Relaxed structures: CaNi2Ge2

In CaNi2Ge2, every Ni atom was replaced by Co, Cu or Ag. Each began in the structure of CaNi2Ge2, and the atoms and the lattice relaxed within its symmetry.

CaNi2Ge2 (I4/mmm), relaxed in r2SCAN (our DFT code):
{"group": "I4/mmm", "cell": {"a": 4.048, "c": 9.984}, "sites": [["Ca", "2a", 0, 0, 0], ["Ge", "4e", 0, 0, 0.368], ["Ni", "4d", 0, 0.5, 0.25]]}

CaNi2Ge2 (I4/mmm), relaxed in LAK (VASP):
{"group": "I4/mmm", "cell": {"a": 4.103, "c": 10.084}, "sites": [["Ca", "2a", 0, 0, 0], ["Ge", "4e", 0, 0, 0.3692], ["Ni", "4d", 0, 0.5, 0.25]]}

CaNi2Ge2 (I4/mmm), relaxed in TM (VASP):
{"group": "I4/mmm", "cell": {"a": 4.017, "c": 9.932}, "sites": [["Ca", "2a", 0, 0, 0], ["Ge", "4e", 0, 0, 0.3711], ["Ni", "4d", 0, 0.5, 0.25]]}

CaCo2Ge2 (I4/mmm), relaxed in LAK (VASP):
{"group": "I4/mmm", "cell": {"a": 3.993, "c": 10.345}, "sites": [["Ca", "2a", 0, 0, 0], ["Co", "4d", 0, 0.5, 0.25], ["Ge", "4e", 0, 0, 0.3684]]}

CaCo2Ge2 (I4/mmm), relaxed in TM (VASP):
{"group": "I4/mmm", "cell": {"a": 3.917, "c": 10.207}, "sites": [["Ca", "2a", 0, 0, 0], ["Co", "4d", 0, 0.5, 0.25], ["Ge", "4e", 0, 0, 0.3705]]}

CaCu2Ge2 (I4/mmm), relaxed in r2SCAN (our DFT code):
{"group": "I4/mmm", "cell": {"a": 4.12, "c": 10.152}, "sites": [["Ca", "2a", 0, 0, 0], ["Cu", "4d", 0, 0.5, 0.25], ["Ge", "4e", 0, 0, 0.3775]]}

CaCu2Ge2 (I4/mmm), relaxed in LAK (VASP):
{"group": "I4/mmm", "cell": {"a": 4.171, "c": 10.31}, "sites": [["Ca", "2a", 0, 0, 0], ["Cu", "4d", 0, 0.5, 0.25], ["Ge", "4e", 0, 0, 0.3787]]}

CaCu2Ge2 (I4/mmm), relaxed in TM (VASP):
{"group": "I4/mmm", "cell": {"a": 4.079, "c": 10.104}, "sites": [["Ca", "2a", 0, 0, 0], ["Cu", "4d", 0, 0.5, 0.25], ["Ge", "4e", 0, 0, 0.3781]]}

CaAg2Ge2 (I4/mmm), relaxed in LAK (VASP):
{"group": "I4/mmm", "cell": {"a": 4.377, "c": 11.327}, "sites": [["Ag", "4d", 0, 0.5, 0.25], ["Ca", "2a", 0, 0, 0], ["Ge", "4e", 0, 0, 0.3937]]}

CaAg2Ge2 (I4/mmm), held on the lattice of CaNi2Ge2, relaxed in r2SCAN (our DFT code):
{"group": "I4/mmm", "cell": {"a": 4.048, "c": 9.982}, "sites": [["Ag", "4d", 0, 0.5, 0.25], ["Ca", "2a", 0, 0, 0], ["Ge", "4e", 0, 0, 0.3897]]}

CaAg2Ge2 (I4/mmm), held on the lattice of CaNi2Ge2, relaxed in PBEsol (our DFT code):
{"group": "I4/mmm", "cell": {"a": 4.029, "c": 9.904}, "sites": [["Ag", "4d", 0, 0.5, 0.25], ["Ca", "2a", 0, 0, 0], ["Ge", "4e", 0, 0, 0.3889]]}

CaAg2Ge2 (I4/mmm), held on the lattice of CaNi2Ge2, relaxed in LAK (VASP):
{"group": "I4/mmm", "cell": {"a": 4.104, "c": 10.083}, "sites": [["Ag", "4d", 0, 0.5, 0.25], ["Ca", "2a", 0, 0, 0], ["Ge", "4e", 0, 0, 0.3901]]}

CaAg2Ge2 (I4/mmm), held on the lattice of CaNi2Ge2, relaxed in TM (VASP):
{"group": "I4/mmm", "cell": {"a": 4.014, "c": 9.934}, "sites": [["Ag", "4d", 0, 0.5, 0.25], ["Ca", "2a", 0, 0, 0], ["Ge", "4e", 0, 0, 0.39]]}
